Relaxed structures: Y2ScAlO6

Hydrostatic pressure was applied to Y2ScAlO6. The atoms and the lattice relaxed at each pressure.

Y2ScAlO6 (P-6m2), relaxed in AM05 (Quantum ESPRESSO):
{"group": "P-6m2", "cell": {"a": 3.516, "c": 11.763}, "sites": [["Al", "1a", 0, 0, 0], ["O", "1e", "2/3", "1/3", 0], ["O", "1f", "2/3", "1/3", 0.5], ["O", "2g", 0, 0, 0.1528], ["O", "2h", "1/3", "2/3", 0.3246], ["Sc", "1d", "1/3", "2/3", 0.5], ["Y", "2i", "2/3", "1/3", 0.2371]]}

Y2ScAlO6 (P-6m2), relaxed in MS2 (GPAW):
{"group": "P-6m2", "cell": {"a": 3.524, "c": 11.76}, "sites": [["Al", "1a", 0, 0, 0], ["O", "1e", "2/3", "1/3", 0], ["O", "1f", "2/3", "1/3", 0.5], ["O", "2g", 0, 0, 0.1524], ["O", "2h", "1/3", "2/3", 0.3241], ["Sc", "1d", "1/3", "2/3", 0.5], ["Y", "2i", "2/3", "1/3", 0.2365]]}

Y2ScAlO6 (P-6m2), at 3 GPa, relaxed in PBEsol (VASP):
{"group": "P-6m2", "cell": {"a": 3.491, "c": 11.662}, "sites": [["Al", "1a", 0, 0, 0], ["O", "1e", "2/3", "1/3", 0], ["O", "1f", "2/3", "1/3", 0.5], ["O", "2g", 0, 0, 0.1529], ["O", "2h", "1/3", "2/3", 0.3244], ["Sc", "1d", "1/3", "2/3", 0.5], ["Y", "2i", "2/3", "1/3", 0.2372]]}

Y2ScAlO6 (P-6m2), at 3 GPa, relaxed in MS2 (GPAW):
{"group": "P-6m2", "cell": {"a": 3.505, "c": 11.691}, "sites": [["Al", "1a", 0, 0, 0], ["O", "1e", "2/3", "1/3", 0], ["O", "1f", "2/3", "1/3", 0.5], ["O", "2g", 0, 0, 0.1527], ["O", "2h", "1/3", "2/3", 0.3242], ["Sc", "1d", "1/3", "2/3", 0.5], ["Y", "2i", "2/3", "1/3", 0.2368]]}

Y2ScAlO6 (P-6m2), at 6 GPa, relaxed in PBEsol (VASP):
{"group": "P-6m2", "cell": {"a": 3.473, "c": 11.596}, "sites": [["Al", "1a", 0, 0, 0], ["O", "1e", "2/3", "1/3", 0], ["O", "1f", "2/3", "1/3", 0.5], ["O", "2g", 0, 0, 0.1532], ["O", "2h", "1/3", "2/3", 0.3245], ["Sc", "1d", "1/3", "2/3", 0.5], ["Y", "2i", "2/3", "1/3", 0.2375]]}

Y2ScAlO6 (P-6m2), at 6 GPa, relaxed in MS2 (GPAW):
{"group": "P-6m2", "cell": {"a": 3.487, "c": 11.626}, "sites": [["Al", "1a", 0, 0, 0], ["O", "1e", "2/3", "1/3", 0], ["O", "1f", "2/3", "1/3", 0.5], ["O", "2g", 0, 0, 0.1529], ["O", "2h", "1/3", "2/3", 0.3243], ["Sc", "1d", "1/3", "2/3", 0.5], ["Y", "2i", "2/3", "1/3", 0.2371]]}

Y2ScAlO6 (P-6m2), at 9 GPa, relaxed in PBEsol (VASP):
{"group": "P-6m2", "cell": {"a": 3.457, "c": 11.534}, "sites": [["Al", "1a", 0, 0, 0], ["O", "1e", "2/3", "1/3", 0], ["O", "1f", "2/3", "1/3", 0.5], ["O", "2g", 0, 0, 0.1534], ["O", "2h", "1/3", "2/3", 0.3245], ["Sc", "1d", "1/3", "2/3", 0.5], ["Y", "2i", "2/3", "1/3", 0.2377]]}

Y2ScAlO6 (P-6m2), at 9 GPa, relaxed in AM05 (Quantum ESPRESSO):
{"group": "P-6m2", "cell": {"a": 3.462, "c": 11.56}, "sites": [["Al", "1a", 0, 0, 0], ["O", "1e", "2/3", "1/3", 0], ["O", "1f", "2/3", "1/3", 0.5], ["O", "2g", 0, 0, 0.1535], ["O", "2h", "1/3", "2/3", 0.3249], ["Sc", "1d", "1/3", "2/3", 0.5], ["Y", "2i", "2/3", "1/3", 0.2379]]}

Y2ScAlO6 (P-6m2), at 9 GPa, relaxed in MS2 (GPAW):
{"group": "P-6m2", "cell": {"a": 3.471, "c": 11.565}, "sites": [["Al", "1a", 0, 0, 0], ["O", "1e", "2/3", "1/3", 0], ["O", "1f", "2/3", "1/3", 0.5], ["O", "2g", 0, 0, 0.1532], ["O", "2h", "1/3", "2/3", 0.3243], ["Sc", "1d", "1/3", "2/3", 0.5], ["Y", "2i", "2/3", "1/3", 0.2373]]}
